Relaxed structures: WSe2

One point defect at a time was put into strained WSe2: Se vacancy; W vacancy. The perfect cell has 24 atoms. Its lattice was held, and the atoms relaxed.

WSe2 (P63/mmc), under +0.8% of biaxial strain in the (0001) plane, relaxed in PBE+D3(BJ) (VASP):
{"group": "P6_3/mmc", "cell": {"a": 3.307, "c": 12.751}, "sites": [["Se", "4f", "1/3", "2/3", 0.1185], ["W", "2d", "1/3", "2/3", 0.75]]}

A neutral Se vacancy in WSe2 (P63/mmc), under +0.8% of biaxial strain in the (0001) plane, 24-atom cell, relaxed in PBE+D3(BJ) (VASP):
{"group": "P3m1", "cell": {"a": 6.614, "c": 12.751}, "sites": [["Se", "1a", 0, 0, 0.6142], ["Se", "1c", "2/3", "1/3", 0.1177], ["Se", "1c", "2/3", "1/3", 0.3807], ["Se", "3d", 0.0065, 0.5032, 0.6219], ["Se", "3d", 0.1662, 0.3324, 0.1177], ["Se", "3d", 0.1669, 0.3338, 0.3808], ["Se", "3d", 0.5004, 0.0007, 0.8814], ["W", "1a", 0, 0, 0.2496], ["W", "1c", "2/3", "1/3", 0.7512], ["W", "3d", 0.0001, 0.5, 0.2491], ["W", "3d", 0.1584, 0.3168, 0.7508]]}

A neutral W vacancy in WSe2 (P63/mmc), under +0.8% of biaxial strain in the (0001) plane, 24-atom cell, spin-polarized, relaxed in PBE+D3(BJ) (VASP):
{"group": "P-6m2", "cell": {"a": 6.614, "c": 12.751}, "sites": [["Se", "2g", 0, 0, 0.1313], ["Se", "2h", "1/3", "2/3", 0.3726], ["Se", "6n", 0, 0.5, 0.1317], ["Se", "6n", 0.3297, 0.1649, 0.3695], ["W", "1c", "1/3", "2/3", 0], ["W", "3j", 0.3335, 0.1668, 0], ["W", "3k", 0.5057, 0.0114, 0.5]]}
